Relaxed structures: ZrTiSi2

Biaxial strain was applied to ZrTiSi2 in the (100) plane. Positive strain is tensile. Indices refer to the conventional cell of the ordered crystal (P21/m). The atoms and the rest of the lattice relaxed, so that the only stress is the imposed one.

ZrTiSi2 (P21/m), -1.5% biaxial strain in the (100) plane, relaxed in PBEsol (GPAW):
{"group": "P2_1/m", "cell": {"a": 5.181, "b": 3.642, "c": 6.634, "beta": 91.17}, "sites": [["Si", "2e", 0.1361, 0.75, 0.5522], ["Si", "2e", 0.351, 0.75, 0.0352], ["Ti", "2e", 0.1225, 0.25, 0.8267], ["Zr", "2e", 0.3715, 0.25, 0.3247]]}

ZrTiSi2 (P21/m), -3% biaxial strain in the (100) plane, relaxed in PBEsol (GPAW):
{"group": "P2_1/m", "cell": {"a": 5.225, "b": 3.586, "c": 6.533, "beta": 91.15}, "sites": [["Si", "2e", 0.1349, 0.75, 0.554], ["Si", "2e", 0.3521, 0.75, 0.0349], ["Ti", "2e", 0.1191, 0.25, 0.8294], ["Zr", "2e", 0.3728, 0.25, 0.3272]]}

ZrTiSi2 (P21/m), -4.5% biaxial strain in the (100) plane, relaxed in PBEsol (GPAW):
{"group": "P2_1/m", "cell": {"a": 5.274, "b": 3.531, "c": 6.432, "beta": 91.14}, "sites": [["Si", "2e", 0.1337, 0.75, 0.5555], ["Si", "2e", 0.353, 0.75, 0.0343], ["Ti", "2e", 0.1155, 0.25, 0.8321], ["Zr", "2e", 0.3739, 0.25, 0.3294]]}

ZrTiSi2 (P21/m), -4.5% biaxial strain in the (100) plane, other dimensions held, relaxed in PBEsol (GPAW):
{"group": "P2_1/m", "cell": {"a": 5.139, "b": 3.531, "c": 6.432, "beta": 91.15}, "sites": [["Si", "2e", 0.1349, 0.75, 0.5545], ["Si", "2e", 0.3519, 0.75, 0.0348], ["Ti", "2e", 0.1187, 0.25, 0.8298], ["Zr", "2e", 0.3728, 0.25, 0.3274]]}
